Crystal record: TiTaCSi (R3m)

The starting structure is that of TiTaC2 (R-3m), with 1/2 of the C replaced by Si in one ordered arrangement.

The geometry is from PBE (VASP, 520 eV cutoff) under symmetry constraints. Values from the machine-learned potential MACE-MPA-0 follow a separate relaxation.

Computing times, on virtual CPUs of a shared server
Method | k-points | One run
PBE (VASP) | 14×14×14 | 4.1 min on 1 CPU
SCAN (VASP) | 14×14×14 | 12 min on 2 CPUs
MACE-MPA-0 | n/a | under 1 s on 1 CPU
One run is the wall time to compute the 4-atom cell from scratch, at fixed geometry with those k-points, plus any analysis of its bands, orbitals and charges, which differs between methods.

A machine-learned potential finds that this structure, once disturbed, distorts and gains at least 26 meV per atom. The density of states is a broadened average over interpolated bands, and can be 20% or more from the value at the Fermi level itself. The formation energy's elemental references include diamond-cubic C. The Fermi velocity is from interpolated bands, which at times puts it 10 to 20% too low.

Property | PBE | MACE-MPA-0
Formation energy (eV/atom) | −0.589 | −0.615
Volume per atom (Å³) | 13.64 | 13.53
Bulk modulus (GPa) | n/a | 166
Density of states at E_F (states/eV per atom) | 0.59 | n/a
Mean Fermi velocity (10⁵ m/s) | 4.4 | n/a

It has no band gap in PBE, and the states at the Fermi level are mainly Ti d and Ta d.

At 0 K, MACE-MPA-0 finds it unstable, with imaginary vibration in a supercell of 16 atoms (down to 111i cm⁻¹).

data_TiTaCSi
_symmetry_space_group_name_H-M 'R3m'
_symmetry_Int_Tables_number 160
_cell_length_a 3.078
_cell_length_b 3.078
_cell_length_c 19.956
_cell_angle_alpha 90
_cell_angle_beta 90
_cell_angle_gamma 120
loop_
_atom_site_label
_atom_site_fract_x
_atom_site_fract_y
_atom_site_fract_z
C1 0 0 0.7526
Si1 0 0 0.2489
Ti1 0 0 0.4761
Ta1 0 0 0.0224